Relaxed structures: TaSe2

In TaSe2, every Se atom was replaced by S or Te. Each began in the structure of TaSe2, and the atoms and the lattice relaxed within its symmetry.

TaTe2 (P63/mmc), relaxed in PBE+D3(BJ):
{"group": "P6_3/mmc", "cell": {"a": 3.626, "c": 13.599}, "sites": [["Ta", "2c", "1/3", "2/3", 0.25], ["Te", "4f", "1/3", "2/3", 0.6145]]}

TaS2 (P63/mmc), held on the lattice of TaSe2, relaxed in PBE+D3(BJ):
{"group": "P6_3/mmc", "cell": {"a": 3.423, "c": 12.701}, "sites": [["S", "4f", "1/3", "2/3", 0.629], ["Ta", "2c", "1/3", "2/3", 0.25]]}
